Relaxed structures: KS

The amount of Br in KS was varied, by putting it in place of one S atom (site 2 of 2) in cells of 36, 24 and 12 atoms. In each cell the atoms and the lattice relaxed.

KS (P-62m), relaxed in PBE (GPAW):
{"group": "P-62m", "cell": {"a": 8.563, "c": 5.901}, "sites": [["K", "3f", 0, 0.3074, 0], ["K", "3g", 0, 0.6425, 0.5], ["S", "2e", 0, 0, 0.3187], ["S", "4h", "1/3", "2/3", 0.1825]]}

Br substituting for S (site 2 of 2) in KS (P-62m), 5.56% Br, spin-polarized, relaxed in PBE (GPAW):
{"group": "R3", "cell": {"a": 14.743, "c": 18.295}, "sites": [["Br", "3a", 0, 0, 0.5704], ["K", "9b", 0.0924, 0.8813, 0.6737], ["K", "9b", 0.1004, 0.5645, 0.9979], ["K", "9b", 0.1008, 0.8696, 0.9992], ["K", "9b", 0.2073, 0.4455, 0.1571], ["K", "9b", 0.2125, 0.4498, 0.508], ["K", "9b", 0.2129, 0.4514, 0.8322], ["S", "3a", 0, 0, 0.066], ["S", "3a", 0, 0, 0.265], ["S", "3a", 0, 0, 0.3825], ["S", "3a", 0, 0, 0.7668], ["S", "3a", 0, 0, 0.9475], ["S", "9b", 0.0005, 0.667, 0.7747], ["S", "9b", 0.001, 0.3303, 0.6078], ["S", "9b", 0.0014, 0.3318, 0.725], ["S", "9b", 0.0047, 0.6692, 0.2249]]}

Br substituting for S (site 2 of 2) in KS (P-62m), 8.33% Br, spin-polarized, relaxed in PBE (GPAW):
24
Lattice="8.4956 0 0 -4.2478 7.3574 0 0 0 12.3463" pbc="T T T"
S 4.248 2.452 1.076
Br 0 4.905 1.731
S 0 0 2.021
K 5.488 0.121 3.181
K 1.609 2.544 3.181
K 5.647 4.692 3.181
S 0 0 4.165
S 4.248 2.452 5.11
S 0 4.905 5.136
K -1.268 2.249 6.211
K 2.934 5.135 6.211
K -1.666 7.331 6.211
S 4.248 2.452 7.25
S 0 4.905 7.304
S 0 0 8.188
K 5.443 0.038 9.209
K 1.559 2.624 9.209
K 5.741 4.695 9.209
S 0 0 10.321
S 0 4.905 10.583
S 4.248 2.452 11.279
K -1.204 2.424 12.235
K 2.751 5.103 12.235
K -1.547 7.188 12.235

Br substituting for S (site 2 of 2) in KS (P-62m), 16.7% Br, spin-polarized, relaxed in PBE (GPAW):
{"group": "P-3", "cell": {"a": 8.509, "c": 6.167}, "sites": [["Br", "1b", 0, 0, 0.5], ["K", "6g", 0.0289, 0.3505, 0.7603], ["S", "1a", 0, 0, 0], ["S", "2d", "1/3", "2/3", 0.0781], ["S", "2d", "1/3", "2/3", 0.4266]]}
